Monoclinic NiIr2Se4 from first principles

NiIr2Se4 was derived from NiCo2Se4 (C2/m) by replacing Co by Ir.

r2SCAN: meta-GGA DFT (our DFT code), gave the structure
PBEsol: plane-wave DFT (our DFT code), relaxed for itself
SevenNet-l3i5: machine-learned potential, relaxed for itself
BEEF-vdW: plane-wave DFT (VASP), relaxed for itself

Computing times, on virtual CPUs of a shared AMD EPYC server
Method | k-points | One run
r2SCAN (our DFT code) | 11×8×11 | 93 s on 2 CPUs
r2SCAN (VASP) | 11×8×11 | not given
PBEsol (our DFT code) | 11×8×11 | 2.3 min on 1 CPU
BEEF-vdW (VASP) | 11×8×11 | not given
r2SCAN (our DFT code, second run) | 11×8×11 | 58 s on 2 CPUs
SevenNet-l3i5 | n/a | under 1 s on 1 CPU
PBEsol+DMFT (w2dynamics) | 10×6×10 | not given
One run is the wall time to compute the 7-atom cell from scratch, at fixed geometry with those k-points, plus any analysis of its bands, orbitals and charges, which differs between methods. DMFT's k-points and times are for primitive cells, which can have fewer atoms, and one run covers its bands and all the iterations of its loop.

The properties listed below are for a state with no moment on Ni. BEEF-vdW is a GGA with nonlocal correlation for dispersion forces, fitted with surface chemistry in mind. The density of states is a broadened average over interpolated bands, and can be 20% or more from the value at the Fermi level itself.

Property | r2SCAN | PBEsol | SevenNet-l3i5 | BEEF-vdW
Formation energy (eV/atom) | −0.237 | −0.202 | −0.192 | −0.148
Volume per atom (Å³) | 18.26 | 17.66 | 18.88 | 18.97
Density of states at E_F (states/eV per atom) | 0.72 | 0.71 | n/a | 0.83

It has no band gap in r2SCAN, and the states at the Fermi level are mainly Ni d, Se p and Ir d. The hybrid HSE06 in our DFT code has no result, as it relaxes the parent to another structure. Dynamical mean-field theory (PBEsol+DMFT in w2dynamics; U = 8.5 eV and J = 0.93 eV on Ni d; a static U of 3 eV on Se p) describes the paramagnet at 600 K. Such results depend on U and J, and some true Mott insulators stay metals. The paramagnet is a Fermi liquid. It has a mass enhancement of 1.6 and no large unscreened d moment.

At 0 K, SevenNet-l3i5 finds almost no stiffness against one strain.

The crystal is monoclinic (C2/m). Its primitive cell in extended XYZ format, in Å:
7
Lattice="0 3.7357 0 -3.1422 0 5.6209 6.1643 -1.8679 -0.1376" pbc="T T T"
Ir 2.354 0 1.457
Ir 0.668 1.868 4.026
Ni 0 0 0
Se 0.097 0 2.525
Se 2.925 1.868 2.959
Se 4.45 0 0.05
Se -1.427 1.868 5.433